Monoclinic HfZr2N3 from first principles

The starting structure is that of ZrN (P-3m1), with 1/3 of the Zr replaced by Hf in one ordered arrangement.

Method
Our DFT code relaxed the cell in r2SCAN, with our DFT code's soft PAW datasets, plane waves to 500 eV, Gaussian smearing of 0.1 eV. A copy was also relaxed with PBEsol (our DFT code) and the machine-learned potential PET-OMAD-S.

Computing times, on virtual CPUs of a shared Intel Xeon (Granite Rapids) server
Method | k-points | One run
r2SCAN (our DFT code) | 11×11×5 | 2.4 min on 6 CPUs
r2SCAN (VASP) | 11×11×5 | not given
PBEsol (our DFT code) | 11×11×5 | 2.4 min on 4 CPUs
PET-OMAD-S | n/a | under 1 s on 1 CPU
One run is the wall time to compute the 12-atom cell from scratch, at fixed geometry with those k-points, plus any analysis of its bands, orbitals and charges, which differs between methods.

The density of states is a broadened average over interpolated bands, and can be 20% or more from the value at the Fermi level itself. The k-mesh alone can make changes of about 3% in the density of states, so its trend here is hardly resolved.

Structure
The crystal is monoclinic (Cm). Its primitive cell in POSCAR format:
HfZr2N3
1.0
0 -3.172 0
-1.9043 1.586 -5.8115
7.7538 0 0.0049
N Zr Hf
6 4 2
Direct
0.9988 0.9977 0.0014
0.1687 0.3374 0.8347
0.3335 0.667 0.6703
0.499 0.998 0.4971
0.665 0.3299 0.331
0.835 0.6699 0.1655
0.1387 0.2774 0.5276
0.528 0.0559 0.8056
0.8607 0.7215 0.4723
0.1946 0.3892 0.1387
0.4723 0.9447 0.1944
0.8057 0.6115 0.8616

Stability
At 0 K, PET-OMAD-S finds no imaginary vibration in a supercell of 24 atoms.

Properties
Property | r2SCAN | PBEsol | PET-OMAD-S
Formation energy (eV/atom) | −1.891 | −1.877 | −1.931
Volume per atom (Å³) | 11.91 | 11.66 | 11.60
Bulk modulus (GPa) | n/a | n/a | 231
Density of states within 0.4 eV of E_F (states/eV per atom) | 0.24 | 0.25 | n/a

It has no band gap in r2SCAN, and the states at the Fermi level are mainly Zr d and Hf d.